Crystal record: TiSiO4 (Pmc21)

TiSiO4 was derived from GeSiO4 (P21; itself made from SiO2 by substitution) by replacing Ge by Ti.

Method
The DFT code relaxed the cell in PBEsol, with the DFT code's soft PAW datasets, plane waves to 420 eV, Gaussian smearing of 0.02 eV. A copy was also relaxed with the machine-learned potential MACE-MPA-0.

Computing times, on virtual CPUs of a shared Intel Xeon (Granite Rapids) server
Method | k-points | One run
PBEsol | 5×5×4 | 1.8 min on 1 CPU
MACE-MPA-0 | n/a | under 1 s on 1 CPU
One run is the wall time to compute the 12-atom cell from scratch, at fixed geometry with those k-points, plus any analysis of its bands, orbitals and charges, which differs between methods.

An atom moved by 1.0 Å as the cell relaxed, so its bonds may not be those that it was built with.

Properties
Property | Method and value
Band gap (eV) | PBEsol gives 3.75
Formation energy (eV/atom) | PBEsol gives −2.925, MACE-MPA-0 gives −3.051
Volume per atom (Å³) | PBEsol gives 18.70, MACE-MPA-0 gives 18.61
Bulk modulus (GPa) | PBEsol gives 15
Shear modulus (GPa) | PBEsol gives 23
Highest TO phonon at Γ (cm⁻¹) | PBEsol gives 1139, MACE-MPA-0 gives 1068

In PBEsol the gap is nearly direct; the valence edge is mainly O p; the conduction edge is mainly Ti d.

Stability
At 0 K, PBEsol finds no imaginary vibration at the zone centre, though MACE-MPA-0 finds it unstable, with imaginary vibration at the zone centre (down to 42i cm⁻¹).

Structure
The crystal is orthorhombic (Pmc21). Its primitive cell in POSCAR format:
TiSiO4
1.0
5.6238 0 0.0001
0 5.2284 0
-0.0001 0 7.6336
O Si Ti
8 2 2
Direct
0.7642 0.7695 0.239
0.7642 0.2695 0.761
0.5 0.872 0.569
0 0.5863 0.9654
0 0.0863 0.0346
0.2358 0.7695 0.239
0.2358 0.2695 0.761
0.5 0.372 0.431
0 0.8015 0.1182
0 0.3015 0.8818
0.5 0.7013 0.3634
0.5 0.2013 0.6366

Ti has 4 O at 1.80 to 1.81 Å; Si has 4 O at 1.62 Å.